Relaxed structures: Y2ScAlO6

In Y2ScAlO6, one Sc atom in 4 was replaced by Ca, Ti or Pb. All runs used one cell of 40 atoms, in which the atoms and the lattice relaxed.

Ca substituting for Sc in Y2ScAlO6 (R-3), 1 in 4, relaxed in r2SCAN (VASP):
{"group": "R-3", "cell": {"a": 11.071, "c": 13.116}, "sites": [["Al", "3a", 0, 0, 0], ["Al", "9e", 0, 0.5, 0], ["Ca", "3b", 0, 0, 0.5], ["O", "18f", 0.0066, 0.8056, 0.2544], ["O", "18f", 0.0128, 0.3038, 0.2467], ["O", "18f", 0.0283, 0.8753, 0.9156], ["O", "18f", 0.0439, 0.195, 0.4198], ["Sc", "9d", 0, 0.5, 0.5], ["Y", "6c", 0, 0, 0.2298], ["Y", "18f", 0.0009, 0.4999, 0.2336]]}

Ca substituting for Sc in Y2ScAlO6 (R-3), 1 in 4, relaxed in PBEsol (Quantum ESPRESSO):
{"group": "R-3", "cell": {"a": 11.03, "c": 13.092}, "sites": [["Al", "3a", 0, 0, 0], ["Al", "9e", 0, 0.5, 0], ["Ca", "3b", 0, 0, 0.5], ["O", "18f", 0.0069, 0.8059, 0.2531], ["O", "18f", 0.0127, 0.3042, 0.246], ["O", "18f", 0.0283, 0.8749, 0.9149], ["O", "18f", 0.043, 0.1942, 0.4203], ["Sc", "9d", 0, 0.5, 0.5], ["Y", "6c", 0, 0, 0.2285], ["Y", "18f", 0.0004, 0.4997, 0.2316]]}

Ti substituting for Sc in Y2ScAlO6 (R-3), 1 in 4, spin-polarized, relaxed in r2SCAN (VASP):
{"group": "R-3", "cell": {"a": 10.949, "c": 12.975}, "sites": [["Al", "3a", 0, 0, 0], ["Al", "9e", 0, 0.5, 0], ["O", "18f", 0.009, 0.3011, 0.253], ["O", "18f", 0.0125, 0.804, 0.2498], ["O", "18f", 0.0276, 0.8737, 0.9157], ["O", "18f", 0.0451, 0.1798, 0.4216], ["Sc", "9d", 0, 0.5, 0.5], ["Ti", "3b", 0, 0, 0.5], ["Y", "6c", 0, 0, 0.237], ["Y", "18f", 0.0021, 0.5007, 0.2382]]}

Ti substituting for Sc in Y2ScAlO6 (R-3), 1 in 4, spin-polarized, relaxed in PBEsol (Quantum ESPRESSO):
{"group": "R-3", "cell": {"a": 10.914, "c": 12.917}, "sites": [["Al", "3a", 0, 0, 0], ["Al", "9e", 0, 0.5, 0], ["O", "18f", 0.0086, 0.3014, 0.2524], ["O", "18f", 0.0123, 0.8042, 0.2491], ["O", "18f", 0.0275, 0.8732, 0.915], ["O", "18f", 0.0445, 0.1795, 0.4224], ["Sc", "9d", 0, 0.5, 0.5], ["Ti", "3b", 0, 0, 0.5], ["Y", "6c", 0, 0, 0.2361], ["Y", "18f", 0.0019, 0.5006, 0.2371]]}

Pb substituting for Sc in Y2ScAlO6 (R-3), 1 in 4, spin-polarized, relaxed in r2SCAN (VASP):
{"group": "R-3", "cell": {"a": 11.11, "c": 13.157}, "sites": [["Al", "3a", 0, 0, 0], ["Al", "9e", 0, 0.5, 0], ["O", "18f", 0.0079, 0.8073, 0.2537], ["O", "18f", 0.0143, 0.3043, 0.2455], ["O", "18f", 0.0321, 0.8783, 0.9163], ["O", "18f", 0.0397, 0.1979, 0.4203], ["Pb", "3b", 0, 0, 0.5], ["Sc", "9d", 0, 0.5, 0.5], ["Y", "6c", 0, 0, 0.2293], ["Y", "18f", 0.0062, 0.5055, 0.7673]]}

Pb substituting for Sc in Y2ScAlO6 (R-3), 1 in 4, spin-polarized, relaxed in PBEsol (Quantum ESPRESSO):
{"group": "R-3", "cell": {"a": 11.076, "c": 13.139}, "sites": [["Al", "3a", 0, 0, 0], ["Al", "9e", 0, 0.5, 0], ["O", "18f", 0.0081, 0.8077, 0.2524], ["O", "18f", 0.0141, 0.3045, 0.2448], ["O", "18f", 0.0321, 0.878, 0.9157], ["O", "18f", 0.0385, 0.1977, 0.4208], ["Pb", "3b", 0, 0, 0.5], ["Sc", "9d", 0, 0.5, 0.5], ["Y", "6c", 0, 0, 0.228], ["Y", "18f", 0.007, 0.5061, 0.7692]]}
